Relaxed structures: PbAl2HfO6

In PbAl2HfO6, every Hf atom was replaced by Ti, Zr or Sn. Each began in the structure of PbAl2HfO6, and the atoms and the lattice relaxed within its symmetry.

PbAl2HfO6 (R32), unstable to distortion according to a learned potential, relaxed in r2SCAN (VASP):
{"group": "R32", "cell": {"a": 5.284, "c": 12.898}, "sites": [["Al", "6c", 0, 0, 0.2531], ["Hf", "3b", 0, 0, 0.5], ["O", "9d", 0, 0.4528, 0], ["O", "9e", 0, 0.6136, 0.5], ["Pb", "3a", 0, 0, 0]]}

PbAl2TiO6 (R32), unstable to distortion according to a learned potential, relaxed in r2SCAN (VASP):
{"group": "R32", "cell": {"a": 5.226, "c": 13.067}, "sites": [["Al", "6c", 0, 0, 0.256], ["O", "9d", 0, 0.4506, 0], ["O", "9e", 0, 0.6347, 0.5], ["Pb", "3a", 0, 0, 0], ["Ti", "3b", 0, 0, 0.5]]}

PbAl2ZrO6 (R32), unstable to distortion according to a learned potential, relaxed in r2SCAN (VASP):
{"group": "R32", "cell": {"a": 5.296, "c": 12.914}, "sites": [["Al", "6c", 0, 0, 0.2532], ["O", "9d", 0, 0.4536, 0], ["O", "9e", 0, 0.6087, 0.5], ["Pb", "3a", 0, 0, 0], ["Zr", "3b", 0, 0, 0.5]]}

PbAl2SnO6 (R32), unstable to distortion according to a learned potential, relaxed in r2SCAN (VASP):
{"group": "R32", "cell": {"a": 5.291, "c": 13.187}, "sites": [["Al", "6c", 0, 0, 0.2568], ["O", "9d", 0, 0.4532, 0], ["O", "9e", 0, 0.6152, 0.5], ["Pb", "3a", 0, 0, 0], ["Sn", "3b", 0, 0, 0.5]]}

PbAl2SnO6 (R32), unstable to distortion according to a learned potential, relaxed in PBE (VASP):
{"group": "R32", "cell": {"a": 5.349, "c": 13.344}, "sites": [["Al", "6c", 0, 0, 0.2573], ["O", "9d", 0, 0.452, 0], ["O", "9e", 0, 0.6145, 0.5], ["Pb", "3a", 0, 0, 0], ["Sn", "3b", 0, 0, 0.5]]}
